Relaxed structures: NbS2H

In a sheet of NbS2H, one S atom in 18 was replaced by P, Se or Te. All runs used one cell of 36 atoms, in which the atoms and the in-plane lattice relaxed.

A sheet of NbS2H, relaxed in HSE06 (VASP):
36
Lattice="9.9311 0 0 -4.9655 8.6006 0 0 0 16.2852" pbc="T T F"
S 0 1.911 6.523
S 3.31 1.911 6.523
S 6.621 1.911 6.523
S -1.655 4.778 6.523
S 1.655 4.778 6.523
S 4.966 4.778 6.523
S -3.31 7.645 6.523
S 0 7.645 6.523
S 3.31 7.645 6.523
Nb 0 0 8.142
Nb 3.31 0 8.142
Nb 6.621 0 8.142
H 1.655 0.956 8.142
H 4.966 0.956 8.142
H 8.276 0.956 8.142
Nb -1.655 2.867 8.142
Nb 1.655 2.867 8.142
Nb 4.966 2.867 8.142
H 0 3.822 8.142
H 3.31 3.822 8.142
H 6.621 3.822 8.142
Nb -3.31 5.734 8.142
Nb 0 5.734 8.142
Nb 3.31 5.734 8.142
H -1.655 6.689 8.142
H 1.655 6.689 8.142
H 4.966 6.689 8.142
S 0 1.911 9.762
S 3.31 1.911 9.762
S 6.621 1.911 9.762
S -1.655 4.778 9.762
S 1.655 4.778 9.762
S 4.966 4.778 9.762
S -3.31 7.645 9.762
S 0 7.645 9.762
S 3.31 7.645 9.762

A sheet of NbS2H, relaxed in PBEsol (GPAW):
36
Lattice="9.8869 0 0 -4.9434 8.5623 0 0 0 16.2852" pbc="T T F"
S 0 1.903 6.511
S 3.296 1.903 6.511
S 6.591 1.903 6.511
S -1.648 4.757 6.511
S 1.648 4.757 6.511
S 4.943 4.757 6.511
S -3.296 7.611 6.511
S 0 7.611 6.511
S 3.296 7.611 6.511
Nb 0 0 8.142
Nb 3.296 0 8.142
Nb 6.591 0 8.142
H 1.648 0.951 8.142
H 4.943 0.951 8.142
H 8.239 0.951 8.142
Nb -1.648 2.854 8.142
Nb 1.648 2.854 8.142
Nb 4.943 2.854 8.142
H 0 3.805 8.142
H 3.296 3.805 8.142
H 6.591 3.805 8.142
Nb -3.296 5.708 8.142
Nb 0 5.708 8.142
Nb 3.296 5.708 8.142
H -1.648 6.66 8.142
H 1.648 6.66 8.142
H 4.943 6.66 8.142
S 0 1.903 9.774
S 3.296 1.903 9.774
S 6.591 1.903 9.774
S -1.648 4.757 9.774
S 1.648 4.757 9.774
S 4.943 4.757 9.774
S -3.296 7.611 9.774
S 0 7.611 9.774
S 3.296 7.611 9.774

A sheet of NbS2H, relaxed in r2SCAN (VASP):
36
Lattice="10.0048 0 0 -5.0024 8.6644 0 0 0 16.2852" pbc="T T F"
S 0 1.925 6.511
S 3.335 1.925 6.511
S 6.67 1.925 6.511
S -1.667 4.814 6.511
S 1.667 4.814 6.511
S 5.002 4.814 6.511
S -3.335 7.702 6.511
S 0 7.702 6.511
S 3.335 7.702 6.511
Nb 0 0 8.142
Nb 3.335 0 8.142
Nb 6.67 0 8.142
H 1.667 0.963 8.142
H 5.002 0.963 8.142
H 8.337 0.963 8.142
Nb -1.667 2.888 8.142
Nb 1.667 2.888 8.142
Nb 5.002 2.888 8.142
H 0 3.851 8.142
H 3.335 3.851 8.142
H 6.67 3.851 8.142
Nb -3.335 5.776 8.142
Nb 0 5.776 8.142
Nb 3.335 5.776 8.142
H -1.667 6.739 8.142
H 1.667 6.739 8.142
H 5.002 6.739 8.142
S 0 1.925 9.773
S 3.335 1.925 9.773
S 6.67 1.925 9.773
S -1.667 4.814 9.773
S 1.667 4.814 9.773
S 5.002 4.814 9.773
S -3.335 7.702 9.773
S 0 7.702 9.773
S 3.335 7.702 9.773

P substituting for S in a sheet of NbS2H, 1 in 18, spin-polarized, relaxed in HSE06 (VASP):
36
Lattice="9.9635 0 0 -4.9817 8.6286 0 0 0 16.2852" pbc="T T F"
S 3.332 1.92 6.524
S 6.632 1.92 6.524
S -1.668 4.801 6.524
S 1.668 4.801 6.524
S 4.982 4.794 6.537
S -3.318 7.659 6.524
S 0 7.67 6.522
S 3.318 7.659 6.524
P 0 1.917 6.602
H 1.652 0.964 8.072
H 4.982 0.955 8.143
H 8.311 0.964 8.072
H 0 3.825 8.072
Nb 0 5.755 8.141
H -1.657 6.713 8.143
H 1.657 6.713 8.143
Nb -1.658 8.627 8.141
Nb 1.658 8.627 8.141
Nb 1.693 2.895 8.155
Nb 4.982 2.872 8.153
Nb 8.27 2.895 8.155
H 3.338 3.844 8.156
H 6.626 3.844 8.156
Nb -3.317 5.755 8.153
Nb 3.317 5.755 8.153
H 4.982 6.692 8.156
Nb 4.982 8.591 8.155
S 0 1.917 9.735
S 3.332 1.906 9.766
S 6.632 1.906 9.766
S -1.656 4.809 9.766
S 1.656 4.809 9.766
S 4.982 4.794 9.771
S -3.306 7.666 9.766
S 0 7.67 9.76
S 3.306 7.666 9.766

P substituting for S in a sheet of NbS2H, 1 in 18, spin-polarized, relaxed in PBEsol (GPAW):
36
Lattice="9.9168 0 0 -4.9584 8.5882 0 0 0 16.2852" pbc="T T F"
S 3.319 1.911 6.518
S 6.597 1.911 6.518
S -1.662 4.782 6.518
S 1.662 4.782 6.518
S 4.958 4.771 6.534
S -3.301 7.621 6.518
S 0 7.634 6.516
S 3.301 7.621 6.518
P 0 1.908 6.567
H 1.638 0.963 8.027
H 8.279 0.963 8.027
H 0 3.8 8.027
Nb 0 5.729 8.144
Nb -1.65 8.586 8.144
Nb 1.65 8.586 8.144
H 4.958 0.951 8.152
Nb 1.676 2.876 8.156
Nb 4.958 2.858 8.161
Nb 8.241 2.876 8.156
H 3.318 3.824 8.164
H 6.599 3.824 8.164
Nb -3.301 5.728 8.161
Nb 3.301 5.728 8.161
H -1.65 6.681 8.152
H 1.65 6.681 8.152
H 4.958 6.665 8.164
Nb 4.958 8.561 8.156
S 0 1.908 9.761
S 3.31 1.895 9.777
S 6.606 1.895 9.777
S -1.643 4.782 9.777
S 1.643 4.782 9.777
S 4.958 4.771 9.79
S -3.291 7.637 9.777
S 0 7.634 9.774
S 3.291 7.637 9.777

P substituting for S in a sheet of NbS2H, 1 in 18, spin-polarized, relaxed in r2SCAN (VASP):
36
Lattice="10.0366 0 0 -5.0183 8.6919 0 0 0 16.2852" pbc="T T F"
S 3.358 1.934 6.513
S 6.679 1.934 6.513
S -1.681 4.838 6.513
S 1.681 4.838 6.513
S 5.018 4.829 6.526
S -3.341 7.715 6.513
S 0 7.726 6.511
S 3.341 7.715 6.513
P 0 1.932 6.593
H 1.666 0.97 8.075
H 5.018 0.962 8.144
H 8.37 0.97 8.075
H 0 3.856 8.075
Nb 0 5.798 8.141
H -1.669 6.762 8.144
H 1.669 6.762 8.144
Nb -1.67 8.69 8.141
Nb 1.67 8.69 8.141
Nb 1.703 2.915 8.152
Nb 5.018 2.893 8.153
Nb 8.334 2.915 8.152
H 3.36 3.872 8.155
H 6.676 3.872 8.155
Nb -3.342 5.797 8.153
Nb 3.342 5.797 8.153
H 5.018 6.743 8.155
Nb 5.018 8.657 8.152
S 0 1.932 9.749
S 3.354 1.92 9.775
S 6.682 1.92 9.775
S -1.668 4.842 9.775
S 1.668 4.842 9.775
S 5.018 4.829 9.783
S -3.331 7.724 9.775
S 0 7.726 9.772
S 3.331 7.724 9.775

Se substituting for S in a sheet of NbS2H, 1 in 18, relaxed in HSE06 (VASP):
36
Lattice="9.9453 0 0 -4.9726 8.6129 0 0 0 16.2852" pbc="T T F"
Se 0 1.914 6.358
S 3.328 1.917 6.531
S 6.617 1.917 6.531
S -1.666 4.795 6.531
S 1.666 4.795 6.531
S 4.973 4.785 6.54
S -3.311 7.643 6.531
S 3.311 7.643 6.531
S 0 7.656 6.531
Nb 3.315 0 8.149
Nb 6.63 0 8.149
H 1.65 0.961 8.111
H 8.295 0.961 8.111
Nb 1.67 2.878 8.143
Nb 8.275 2.878 8.143
H 0 3.82 8.111
Nb 0 5.742 8.149
Nb 4.973 8.598 8.143
H 4.973 0.955 8.153
Nb 4.973 2.869 8.158
H 3.318 3.83 8.158
H 6.627 3.83 8.158
Nb -3.314 5.743 8.158
Nb 3.314 5.743 8.158
H -1.656 6.7 8.153
H 1.656 6.7 8.153
H 4.973 6.696 8.158
S 0 1.914 9.74
S 3.313 1.91 9.768
S 6.633 1.91 9.768
S -1.653 4.785 9.768
S 1.653 4.785 9.768
S 4.973 4.785 9.777
S -3.313 7.66 9.768
S 0 7.656 9.769
S 3.313 7.66 9.768

Se substituting for S in a sheet of NbS2H, 1 in 18, relaxed in PBEsol (GPAW):
36
Lattice="9.9006 0 0 -4.9503 8.5742 0 0 0 16.2852" pbc="T T F"
Se 0 1.905 6.348
S 3.313 1.908 6.52
S 6.588 1.908 6.52
S -1.659 4.773 6.52
S 1.659 4.773 6.52
S 4.95 4.763 6.53
S -3.297 7.609 6.52
S 0 7.621 6.52
S 3.297 7.609 6.52
Nb 3.3 0 8.149
Nb 6.6 0 8.149
H 1.642 0.957 8.103
H 8.258 0.957 8.103
Nb 1.663 2.865 8.144
Nb 8.238 2.865 8.144
H 0 3.802 8.103
Nb 0 5.716 8.149
Nb 4.95 8.56 8.144
H 4.95 0.951 8.154
Nb 4.95 2.857 8.159
H 3.304 3.813 8.161
H 6.597 3.813 8.161
Nb -3.299 5.717 8.159
Nb 3.299 5.717 8.159
H -1.649 6.669 8.154
H 1.649 6.669 8.154
H 4.95 6.665 8.161
S 0 1.905 9.752
S 3.297 1.901 9.78
S 6.604 1.901 9.78
S -1.645 4.763 9.78
S 1.645 4.763 9.78
S 4.95 4.763 9.789
S -3.298 7.626 9.78
S 0 7.621 9.78
S 3.298 7.626 9.78

Se substituting for S in a sheet of NbS2H, 1 in 18, relaxed in r2SCAN (VASP):
36
Lattice="10.0199 0 0 -5.01 8.6775 0 0 0 16.2852" pbc="T T F"
Se 0 1.928 6.345
S 3.353 1.931 6.52
S 6.667 1.931 6.52
S -1.679 4.831 6.52
S 1.679 4.831 6.52
S 5.01 4.821 6.53
S -3.336 7.7 6.52
S 0 7.713 6.52
S 3.336 7.7 6.52
Nb 3.34 0 8.149
Nb 6.68 0 8.149
H 1.662 0.969 8.11
H 8.358 0.969 8.11
Nb 1.683 2.9 8.143
Nb 8.337 2.9 8.143
H 0 3.848 8.11
Nb 0 5.785 8.149
Nb 5.01 8.662 8.143
H 5.01 0.962 8.154
Nb 5.01 2.891 8.158
H 3.342 3.858 8.159
H 6.678 3.858 8.159
Nb -3.339 5.786 8.158
Nb 3.339 5.786 8.158
H 5.01 6.746 8.159
H -1.668 6.75 8.154
H 1.668 6.75 8.154
S 0 1.928 9.75
S 3.337 1.924 9.779
S 6.683 1.924 9.779
S -1.665 4.82 9.779
S 1.665 4.82 9.779
S 5.01 4.821 9.788
S -3.338 7.718 9.779
S 0 7.713 9.78
S 3.338 7.718 9.779

Te substituting for S in a sheet of NbS2H, 1 in 18, relaxed in HSE06 (VASP):
36
Lattice="9.9674 0 0 -4.9837 8.632 0 0 0 16.2852" pbc="T T F"
Te 0 1.918 6.114
S 3.355 1.924 6.543
S 6.612 1.924 6.543
S -1.683 4.821 6.543
S 1.683 4.821 6.543
S -3.311 7.641 6.543
S 3.311 7.641 6.543
S 0 7.673 6.544
S 4.984 4.796 6.568
H 1.641 0.971 8.061
H 8.327 0.971 8.061
Nb 1.689 2.893 8.144
Nb 8.278 2.893 8.144
H 0 3.813 8.061
Nb 4.984 8.6 8.144
Nb 3.324 -0.001 8.158
Nb 6.644 -0.001 8.158
H 4.984 0.955 8.168
Nb 4.984 2.875 8.183
H 3.329 3.84 8.182
H 6.639 3.84 8.182
Nb -3.32 5.756 8.183
Nb 0 5.756 8.158
Nb 3.32 5.756 8.183
H -1.658 6.716 8.168
H 1.658 6.716 8.168
H 4.984 6.707 8.182
S 0 1.918 9.714
S 3.315 1.907 9.777
S 6.652 1.907 9.777
S -1.648 4.794 9.777
S 1.648 4.794 9.777
S 4.984 4.796 9.8
S -3.317 7.685 9.777
S 0 7.673 9.779
S 3.317 7.685 9.777

Te substituting for S in a sheet of NbS2H, 1 in 18, relaxed in PBEsol (GPAW):
36
Lattice="9.9197 0 0 -4.9598 8.5907 0 0 0 16.2852" pbc="T T F"
Te 0 1.909 6.11
S 3.337 1.916 6.531
S 6.582 1.916 6.531
S -1.675 4.796 6.531
S 1.675 4.796 6.531
S -3.297 7.606 6.531
S 0 7.636 6.533
S 3.297 7.606 6.531
S 4.96 4.773 6.557
H 1.632 0.967 8.047
H 8.287 0.967 8.047
H 0 3.794 8.047
Nb 1.68 2.879 8.147
Nb 8.24 2.879 8.147
Nb 4.96 8.56 8.147
Nb 3.307 0 8.157
Nb 6.613 0 8.157
H 4.96 0.952 8.168
Nb 4.96 2.861 8.184
H 3.314 3.822 8.188
H 6.606 3.822 8.188
Nb -3.305 5.728 8.184
Nb 0 5.728 8.157
Nb 3.305 5.728 8.184
H -1.651 6.683 8.168
H 1.651 6.683 8.168
H 4.96 6.673 8.188
S 0 1.909 9.728
S 3.298 1.898 9.789
S 6.622 1.898 9.789
S -1.639 4.771 9.789
S 1.639 4.771 9.789
S 4.96 4.773 9.812
S -3.301 7.649 9.789
S 0 7.636 9.79
S 3.301 7.649 9.789

Te substituting for S in a sheet of NbS2H, 1 in 18, relaxed in r2SCAN (VASP):
36
Lattice="10.0413 0 0 -5.0206 8.696 0 0 0 16.2852" pbc="T T F"
Te 0 1.932 6.094
S 3.381 1.938 6.532
S 6.66 1.938 6.532
S -1.696 4.857 6.532
S 1.696 4.857 6.532
S -3.335 7.697 6.532
S 0 7.73 6.533
S 3.335 7.697 6.532
S 5.021 4.831 6.557
H 1.652 0.979 8.065
H 8.389 0.979 8.065
Nb 1.702 2.915 8.143
Nb 8.34 2.915 8.143
H 0 3.84 8.065
Nb 5.021 8.664 8.143
H 5.021 0.962 8.169
Nb 5.021 2.896 8.183
H 3.352 3.868 8.183
H 6.689 3.868 8.183
Nb -3.345 5.799 8.183
Nb 0 5.799 8.158
Nb 3.345 5.799 8.183
H -1.67 6.766 8.169
H 1.67 6.766 8.169
H 5.021 6.758 8.183
Nb -1.672 8.695 8.158
Nb 1.672 8.695 8.158
S 0 1.932 9.722
S 3.339 1.922 9.788
S 6.702 1.922 9.788
S -1.66 4.83 9.788
S 1.66 4.83 9.788
S 5.021 4.831 9.811
S -3.342 7.742 9.788
S 0 7.73 9.79
S 3.342 7.742 9.788
